Computed properties of Cu3AsS3Se (Cm)

The starting structure is a calculated one from the Open Quantum Materials Database.

Method
We optimised the atoms and lattice with plane-wave r2SCAN in VASP, keeping the symmetry. For comparison we relaxed it with PBEsol (GPAW) and the machine-learned potential MACE-MPA-0.

Computing times, on virtual CPUs of a shared Intel Xeon server
Method | k-points | One run
r2SCAN (VASP) | 8×8×7 | not given
r2SCAN (GPAW) | 8×8×7 | 4.4 min on 8 CPUs
PBEsol (GPAW) | 8×8×7 | 3.5 min on 4 CPUs
r2SCAN+D3(BJ) (GPAW) | 8×8×7 | 8.6 min on 4 CPUs
MS-PBEl (VASP) | 8×8×7 | not given
HSE06 (VASP) | 6×6×6 | not given
HSE12s (VASP) | 6×6×6 | not given
MACE-MPA-0 | n/a | under 1 s on 1 CPU
One run is the wall time to compute the 8-atom cell from scratch, at fixed geometry with those k-points, plus any analysis of its bands, orbitals and charges, which differs between methods. HSE06 (VASP) takes its exact exchange from every second k-point along each axis.

The formation energy's elemental references include the S8 molecule. The density of states is a broadened average over interpolated bands, and can be 20% or more from the value at the Fermi level itself.

Structure
The crystal is monoclinic (Cm). Its primitive cell in extended XYZ format, in Å:
8
Lattice="-2.2117 -3.0723 -3.7531 -2.2117 -3.0723 3.7531 -2.1216 6.1488 0" pbc="T T T"
S -4.381 0.677 0
S -3.318 -2.395 1.845
S -3.318 -2.395 -1.845
Cu -0.023 -0.004 0
Cu -3.217 -0.135 -1.766
Cu -3.217 -0.135 1.766
As -4.377 2.942 0
Se -2.114 3.717 0

Stability
At 0 K, MACE-MPA-0 finds no imaginary vibration in a supercell of 64 atoms.

Properties
Property | Method and value
Formation energy (eV/atom) | r2SCAN gives −0.271, PBEsol gives −0.213, MACE-MPA-0 gives −0.195
Volume per atom (Å³) | r2SCAN gives 18.88, PBEsol gives 18.70, MACE-MPA-0 gives 19.42
Bulk modulus (GPa) | MACE-MPA-0 gives 60
Density of states at E_F (states/eV per atom) | r2SCAN gives 0.11, PBEsol gives 0.22

It has no band gap in r2SCAN, and the states at the Fermi level are mainly Cu d and S p.